Orthorhombic NaSbSeTe from first principles

The starting structure is that of PbSe (Pnma), with half of the Se replaced by Te and Pb replaced by equal parts of Na and Sb in one ordered arrangement.

Method
We optimised the atoms and lattice with plane-wave PBE+D3(BJ) in GPAW, keeping the symmetry.

Computing times, on virtual CPUs of a shared server
Method | k-points | One run
PBE+D3(BJ) (GPAW) | 6×2×6 | 2.7 min on 4 CPUs
One run is the wall time to compute the 8-atom cell from scratch, at fixed geometry with those k-points, plus any analysis of its bands, orbitals and charges, which differs between methods.

Structure
The crystal is orthorhombic (Pmn21). Its primitive cell in fractional coordinates:
a, b, c = 4.237, 12.438, 4.246 Å; α, β, γ = 90°, 90°, 90°
Na 0 0.3839 0.2549
Na 0.5 0.6161 0.7549
Se 0 0.6265 0.2543
Se 0.5 0.3735 0.7543
Sb 0 0.831 0.2567
Sb 0.5 0.169 0.7567
Te 0 0.1197 0.2341
Te 0.5 0.8803 0.7341

Na has 5 Se at 3.00 to 3.02 and 1 Te at 3.29 Å; Sb has 1 Se at 2.54 and 5 Te at 3.00 to 3.59 Å.

Properties
Method | Formation energy (eV/atom) | Volume per atom (Å³)
PBE+D3(BJ) | −0.546 | 27.97

Stability
Local-orbital LDA in the program SIESTA and the machine-learned potential SevenNet-0+D3(BJ) relax the crystal into a higher symmetry, or very nearly so.